Computed properties of W6CoCu (Pm-3)

This crystal was built from Mo6CoCu (Pm-3; itself made from Mo3Pt by substitution) by replacing Mo by W.

The geometry is from PBEsol (VASP, 500 eV cutoff) under symmetry constraints. Single-point runs followed with LDA (Quantum ESPRESSO). Values from the machine-learned potential MACE-MPA-0 and MS2 (VASP) follow a separate relaxation.

Computing times, on virtual CPUs of a shared Intel Xeon server
Method | k-points | One run
PBEsol (VASP) | 8×8×8 | not given
LDA (Quantum ESPRESSO) | 8×8×8 | 5.1 min on 8 CPUs
MS2 (VASP) | 8×8×8 | not given
MACE-MPA-0 | n/a | under 1 s on 1 CPU
One run is the wall time to compute the 8-atom cell from scratch, at fixed geometry with those k-points, plus any analysis of its bands, orbitals and charges, which differs between methods.

The density of states is a broadened average over interpolated bands, and can be 20% or more from the value at the Fermi level itself. The spins were started parallel, and another order may lie lower. A review of the runs doubts the density of states, as the average over energy may be far from the value at the Fermi level itself, and can even change the other way.

data_W6CoCu
_symmetry_space_group_name_H-M 'Pm-3'
_symmetry_Int_Tables_number 200
_cell_length_a 4.886
_cell_length_b 4.886
_cell_length_c 4.886
_cell_angle_alpha 90
_cell_angle_beta 90
_cell_angle_gamma 90
loop_
_atom_site_label
_atom_site_fract_x
_atom_site_fract_y
_atom_site_fract_z
Co1 0 0 0
Cu1 0.5 0.5 0.5
W1 0 0.5 0.2485

Property | Method and value
Formation energy (eV/atom) | PBEsol gives 0.214, MACE-MPA-0 gives 0.150
Spin moment per atom (μB) | PBEsol gives 0.15, MS2 gives 0.25, LDA gives 0.06
Volume per atom (Å³) | PBEsol gives 14.58, MACE-MPA-0 gives 14.87
Bulk modulus (GPa) | MACE-MPA-0 gives 244
Density of states at E_F (states/eV per atom) | PBEsol gives 1.07, MS2 gives 0.73, LDA gives 1.18

It has no band gap in PBEsol, and the states at the Fermi level are mainly W d and Co d. All-electron WC in the program Elk has no result, as it failed a test of convergence.

At 0 K, MACE-MPA-0 finds no imaginary vibration in a supercell of 64 atoms. In PBEsol it is unstable against its elements.